Trigonal Mg2LaBiO6 from first principles

Mg2LaBiO6 was derived from Mg2ScBiO6 (R3) by replacing Sc by La.

VASP relaxed the cell in r2SCAN, with PBE PAW potentials (O, Mg, La, Bi_d), a 520 eV cutoff, Gaussian smearing of 0.02 eV. A copy was also relaxed with the hybrid HSE06 (VASP) and PBEsol (VASP).

Computing times, on virtual CPUs of a shared Intel Xeon server
Method | k-points | One run
r2SCAN (VASP) | 5×5×5 | 3.8 min on 1 CPU
PBEsol (VASP) | 5×5×5 | 1.9 min on 1 CPU
mBJ (VASP) | 5×5×5 | 5 min on 1 CPU
MS0 (VASP) | 5×5×5 | 4.2 min on 1 CPU
HSE06 (VASP) | 3×3×3 | 2.7 min on 16 CPUs
HSEsol (VASP) | 3×3×3 | 2.6 min on 16 CPUs
One run is the wall time to compute the 10-atom cell from scratch, at fixed geometry with those k-points, plus any analysis of its bands, orbitals and charges, which differs between methods. Semilocal runs correct the energies, forces and stresses of HSE06 (VASP) and HSEsol (VASP) for a coarse k-mesh, and a single run's time leaves them out.

Spin-orbit coupling is left out of the properties listed below, though the crystal holds Bi. The HSE06 k-mesh is coarse, which can put its gap about 0.05 eV off.

Trigonal, R3 (No. 146, hexagonal axes), with a = 5.494 Å, c = 14.420 Å
O 9b (0.3106, 0.2432, 0.1037), 9b (0.0282, 0.3435, 0.2767)
Mg 3a (0, 0, 0.2078), 3a (0, 0, 0.7014)
La 3a (0, 0, 0.4727)
Bi 3a (0, 0, 0.0000)

La has 6 O at 2.32 to 2.63 Å; Mg has 6 O at 2.02 to 2.17 Å; Bi has 6 O at 2.12 to 2.16 Å.

At 0 K, PBEsol finds no imaginary vibration at the zone centre.

Property | Method and value
Band gap (eV) | r2SCAN gives 1.82, HSE06 gives 3.16, PBEsol gives 1.36
Formation energy (eV/atom) | r2SCAN gives −2.500, HSE06 gives −2.316, PBEsol gives −2.344
Volume per atom (Å³) | r2SCAN gives 12.57, HSE06 gives 12.58, PBEsol gives 12.55
Mean static permittivity | PBEsol gives 15.8
Bulk modulus (GPa) | r2SCAN gives 116, PBEsol gives 109
Harmonic-mean electron mass (m_e) | r2SCAN gives 0.544, HSE06 gives 0.546, PBEsol gives 0.466

In r2SCAN the gap is indirect; the valence edge is mainly O p; the conduction edge is mainly O p and Bi s. mBJ in the program VASP disagrees on the harmonic-mean electron mass, giving 0.876 m_e.